Relaxed structures: Ga3PSb2

In Ga3PSb2, one Ga atom in 12 (site 2 of 4) was replaced by Zn or Pb. All runs used one cell of 24 atoms, in which the atoms and the lattice relaxed.

Ga3PSb2 (Pmm2), relaxed in BEEF-vdW (VASP):
{"group": "Pmm2", "cell": {"a": 4.244, "b": 12.775, "c": 6.004}, "sites": [["Ga", "1a", 0, 0, 0.9808], ["Ga", "1d", 0.5, 0.5, 0.4837], ["Ga", "2g", 0, 0.3141, 0.9826], ["Ga", "2h", 0.5, 0.1626, 0.5331], ["P", "2g", 0, 0.1585, 0.7506], ["Sb", "1b", 0, 0.5, 0.7519], ["Sb", "1c", 0.5, 0, 0.2518], ["Sb", "2h", 0.5, 0.3238, 0.2497]]}

Ga3PSb2 (Pmm2), relaxed in r2SCAN+rVV10 (our DFT code):
{"group": "Pmm2", "cell": {"a": 4.159, "b": 12.493, "c": 5.865}, "sites": [["Ga", "1a", 0, 0, 0.9805], ["Ga", "1d", 0.5, 0.5, 0.4854], ["Ga", "2g", 0, 0.3152, 0.9836], ["Ga", "2h", 0.5, 0.163, 0.5324], ["P", "2g", 0, 0.159, 0.7502], ["Sb", "1b", 0, 0.5, 0.7515], ["Sb", "1c", 0.5, 0, 0.2514], ["Sb", "2h", 0.5, 0.3242, 0.2495]]}

Ga3PSb2 (Pmm2), relaxed in HSE06 (our DFT code):
{"group": "Pmm2", "cell": {"a": 4.178, "b": 12.564, "c": 5.905}, "sites": [["Ga", "1a", 0, 0, 0.9804], ["Ga", "1d", 0.5, 0.5, 0.4853], ["Ga", "2g", 0, 0.3156, 0.9835], ["Ga", "2h", 0.5, 0.163, 0.5316], ["P", "2g", 0, 0.1592, 0.7507], ["Sb", "1b", 0, 0.5, 0.7513], ["Sb", "1c", 0.5, 0, 0.2518], ["Sb", "2h", 0.5, 0.3244, 0.2497]]}

Zn substituting for Ga (site 2 of 4) in Ga3PSb2 (Pmm2), 1 in 12, relaxed in r2SCAN (our DFT code):
24
Lattice="-4.1624 0.0019 -5.9399 4.1624 0.0019 -5.9399 0 -12.4118 0.0041" pbc="T T T"
Ga -2.081 -10.405 -8.73
Ga 2.081 -10.426 -8.713
Ga -2.081 -2.017 -8.67
Zn 2.081 -2.011 -8.605
P 0 -10.44 -7.432
Sb 0.002 -6.193 -7.422
P -0.011 -1.973 -7.429
Ga 0.001 -8.495 -6.054
Ga -0.028 -0.013 -6.057
Ga -0.032 -3.89 -6.031
Sb -2.081 -8.405 -4.47
Sb 2.081 -8.387 -4.466
Sb 2.081 -3.999 -4.471
Sb 2.081 -0.021 -4.463
Sb -2.081 -3.962 -4.428
Sb -2.081 -0.054 -4.44
Ga -2.081 -6.186 -3.075
Ga 2.081 -6.188 -3.073
P 0 -10.442 -1.492
Sb -0.002 -6.195 -1.483
P 0.011 -1.975 -1.489
Ga -0.001 -8.497 -0.114
Ga 0.032 -3.892 -0.091
Ga 0.028 -0.015 -0.117

Zn substituting for Ga (site 2 of 4) in Ga3PSb2 (Pmm2), 1 in 12, relaxed in PBEsol (our DFT code):
24
Lattice="-4.1464 0.0018 -5.9184 4.1464 0.0018 -5.9184 0 -12.3567 0.0038" pbc="T T T"
Ga -2.073 -10.362 -8.694
Ga 2.073 -10.384 -8.68
Ga -2.073 -2.007 -8.636
Zn 2.073 -1.999 -8.562
P 0 -10.398 -7.409
Sb 0.002 -6.165 -7.392
P -0.006 -1.962 -7.41
Ga 0 -8.461 -6.035
Ga -0.036 -3.869 -6.011
Ga -0.03 -0.013 -6.035
Sb -2.073 -8.372 -4.453
Sb 2.073 -8.354 -4.451
Sb 2.073 -3.976 -4.46
Sb 2.073 -0.023 -4.452
Sb -2.073 -3.93 -4.403
Sb -2.073 -0.066 -4.419
Ga -2.073 -6.157 -3.066
Ga 2.073 -6.159 -3.064
P 0 -10.399 -1.49
Sb -0.002 -6.167 -1.474
P 0.006 -1.963 -1.491
Ga 0 -8.462 -0.116
Ga 0.036 -3.871 -0.092
Ga 0.03 -0.015 -0.117

Zn substituting for Ga (site 2 of 4) in Ga3PSb2 (Pmm2), 1 in 12, relaxed in BEEF-vdW (VASP):
24
Lattice="-4.2414 0.0023 -6.0593 4.2414 0.0023 -6.0593 0 -12.5813 0.005" pbc="T T T"
Ga -2.121 -10.554 -8.895
Ga 2.121 -10.575 -8.879
Ga -2.121 -2.04 -8.835
Zn 2.121 -2.028 -8.759
P 0.002 -10.588 -7.582
Sb 0.005 -6.279 -7.573
P -0.014 -1.993 -7.58
Ga 0.004 -8.625 -6.171
Ga -0.027 -3.932 -6.157
Ga -0.023 -0.012 -6.172
Sb -2.121 -8.528 -4.568
Sb 2.121 -8.51 -4.556
Sb 2.121 -4.046 -4.563
Sb 2.121 -0.024 -4.558
Sb -2.121 -3.998 -4.532
Sb -2.121 -0.056 -4.549
Ga -2.121 -6.264 -3.139
Ga 2.121 -6.273 -3.129
P -0.002 -10.591 -1.523
Sb -0.005 -6.282 -1.514
P 0.014 -1.995 -1.521
Ga -0.004 -8.627 -0.112
Ga 0.027 -3.934 -0.098
Ga 0.023 -0.014 -0.113

Zn substituting for Ga (site 2 of 4) in Ga3PSb2 (Pmm2), 1 in 12, relaxed in HSE06 (our DFT code):
24
Lattice="-4.1729 0.0015 -5.9581 4.1729 0.0015 -5.9581 0 -12.4251 0.0033" pbc="T T T"
Ga -2.086 -10.418 -8.759
Ga 2.086 -10.437 -8.739
Ga -2.086 -2.019 -8.698
Zn 2.086 -2.013 -8.629
P 0 -10.45 -7.456
Sb -0.001 -6.201 -7.445
P -0.02 -1.976 -7.448
Ga 0.001 -8.502 -6.072
Ga -0.031 -3.898 -6.05
Ga -0.027 -0.012 -6.074
Sb -2.086 -8.414 -4.485
Sb 2.086 -8.397 -4.482
Sb 2.086 -4.002 -4.486
Sb -2.086 -0.047 -4.461
Sb 2.086 -0.022 -4.478
Sb -2.086 -3.974 -4.448
Ga -2.086 -6.194 -3.078
Ga 2.086 -6.195 -3.086
P 0 -10.451 -1.497
Sb 0.001 -6.203 -1.487
P 0.02 -1.978 -1.49
Ga -0.001 -8.504 -0.114
Ga 0.031 -3.9 -0.092
Ga 0.027 -0.014 -0.116

Pb substituting for Ga (site 2 of 4) in Ga3PSb2 (Pmm2), 1 in 12, relaxed in r2SCAN (our DFT code):
24
Lattice="-4.2582 -0.0042 -5.9403 4.2582 -0.0042 -5.9403 0 -12.6523 -0.009" pbc="T T T"
Ga -2.129 -10.581 -8.75
Ga 2.129 -10.55 -8.694
Ga -2.129 -2.056 -8.74
Pb 2.129 -2.108 -8.627
P -0.003 -10.621 -7.451
Sb -0.008 -6.347 -7.456
P -0.241 -2.002 -7.296
Ga -0.018 -12.597 -6.059
Ga -0.005 -8.665 -6.048
Ga -0.013 -4.034 -6.044
Sb 2.129 -12.648 -4.48
Sb -2.129 -12.499 -4.497
Sb -2.129 -8.576 -4.487
Sb 2.129 -8.542 -4.495
Sb -2.129 -4.311 -4.545
Sb 2.129 -4.09 -4.489
Ga 2.129 -6.323 -3.087
Ga -2.129 -6.421 -3.033
P 0.003 -10.617 -1.511
Sb 0.008 -6.343 -1.515
P 0.241 -1.998 -1.356
Ga 0.018 -12.593 -0.119
Ga 0.005 -8.661 -0.108
Ga 0.013 -4.029 -0.104

Pb substituting for Ga (site 2 of 4) in Ga3PSb2 (Pmm2), 1 in 12, relaxed in PBEsol (our DFT code):
24
Lattice="-4.2409 -0.0038 -5.9111 4.2409 -0.0038 -5.9111 0 -12.6201 -0.008" pbc="T T T"
Ga -2.12 -10.553 -8.7
Ga -2.12 -2.047 -8.701
Ga 2.12 -10.525 -8.64
Pb 2.12 -2.106 -8.596
P -0.005 -10.595 -7.416
Sb -0.011 -6.329 -7.409
P -0.229 -1.992 -7.268
Ga -0.013 -12.562 -6.03
Ga -0.005 -8.646 -6.017
Ga -0.007 -4.016 -6.019
Sb 2.12 -12.612 -4.455
Sb -2.12 -12.466 -4.476
Sb -2.12 -8.561 -4.461
Sb 2.12 -8.522 -4.47
Sb -2.12 -4.307 -4.527
Sb 2.12 -4.078 -4.463
Ga 2.12 -6.307 -3.071
Ga -2.12 -6.411 -3.01
P 0.005 -10.592 -1.505
Sb 0.011 -6.326 -1.498
P 0.229 -1.988 -1.356
Ga 0.013 -12.559 -0.119
Ga 0.005 -8.642 -0.106
Ga 0.007 -4.013 -0.108

Pb substituting for Ga (site 2 of 4) in Ga3PSb2 (Pmm2), 1 in 12, relaxed in BEEF-vdW (VASP):
24
Lattice="-4.3287 -0.0029 -6.0512 4.3287 -0.0029 -6.0512 0 -12.8919 -0.0062" pbc="T T T"
Ga -2.164 -10.782 -8.905
Ga 2.164 -10.755 -8.851
Ga -2.164 -2.097 -8.887
Pb 2.164 -2.152 -8.824
P -0.001 -10.825 -7.585
Sb -0.007 -6.461 -7.587
P -0.223 -2.026 -7.438
Ga -0.007 -12.825 -6.17
Ga -0.002 -8.839 -6.159
Ga -0.003 -4.086 -6.159
Sb -2.164 -12.731 -4.589
Sb -2.164 -8.746 -4.568
Sb 2.164 -8.708 -4.571
Sb -2.164 -4.407 -4.646
Sb 2.164 -4.167 -4.558
Sb 2.164 -12.892 -4.546
Ga -2.164 -6.55 -3.087
Ga 2.164 -6.447 -3.137
P 0.001 -10.822 -1.534
Sb 0.007 -6.458 -1.536
P 0.223 -2.023 -1.387
Ga 0.007 -12.823 -0.119
Ga 0.002 -8.836 -0.108
Ga 0.003 -4.083 -0.108

Pb substituting for Ga (site 2 of 4) in Ga3PSb2 (Pmm2), 1 in 12, relaxed in r2SCAN+rVV10 (our DFT code):
24
Lattice="-4.2411 -0.0047 -5.9092 4.2411 -0.0047 -5.9092 0 -12.5979 -0.01" pbc="T T T"
Ga -2.121 -10.536 -8.705
Ga -2.121 -2.046 -8.704
Ga 2.121 -10.509 -8.644
Pb 2.121 -2.105 -8.568
P -0.006 -10.576 -7.416
Sb -0.01 -6.32 -7.415
P -0.246 -1.991 -7.259
Ga -0.022 -12.542 -6.028
Ga -0.008 -8.628 -6.018
Ga -0.016 -4.015 -6.015
Sb 2.121 -12.591 -4.463
Sb -2.121 -12.453 -4.467
Sb -2.121 -8.543 -4.462
Sb 2.121 -8.506 -4.476
Sb -2.121 -4.292 -4.517
Sb 2.121 -4.071 -4.471
Ga 2.121 -6.295 -3.075
Ga -2.121 -6.396 -3.015
P 0.006 -10.571 -1.507
Sb 0.01 -6.315 -1.506
P 0.246 -1.987 -1.349
Ga 0.022 -12.537 -0.119
Ga 0.008 -8.623 -0.109
Ga 0.016 -4.01 -0.106

Pb substituting for Ga (site 2 of 4) in Ga3PSb2 (Pmm2), 1 in 12, relaxed in HSE06 (our DFT code):
24
Lattice="-4.2626 -0.0055 -5.9492 4.2626 -0.0055 -5.9492 0 -12.6491 -0.0118" pbc="T T T"
Ga -2.131 -10.582 -8.774
Ga -2.131 -2.058 -8.752
Ga 2.131 -10.553 -8.718
Pb 2.131 -2.11 -8.626
P -0.004 -10.618 -7.465
Sb -0.008 -6.346 -7.47
P -0.245 -2.006 -7.304
Ga -0.025 -12.598 -6.068
Ga -0.008 -8.659 -6.062
Ga -0.02 -4.037 -6.052
Sb 2.131 -12.648 -4.492
Sb -2.131 -12.51 -4.499
Sb -2.131 -8.573 -4.498
Sb 2.131 -8.539 -4.508
Sb -2.131 -4.299 -4.544
Sb 2.131 -4.089 -4.5
Ga 2.131 -6.321 -3.096
Ga -2.131 -6.415 -3.044
P 0.004 -10.612 -1.516
Sb 0.008 -6.341 -1.521
P 0.245 -2 -1.355
Ga 0.025 -12.592 -0.119
Ga 0.008 -8.653 -0.113
Ga 0.02 -4.032 -0.103
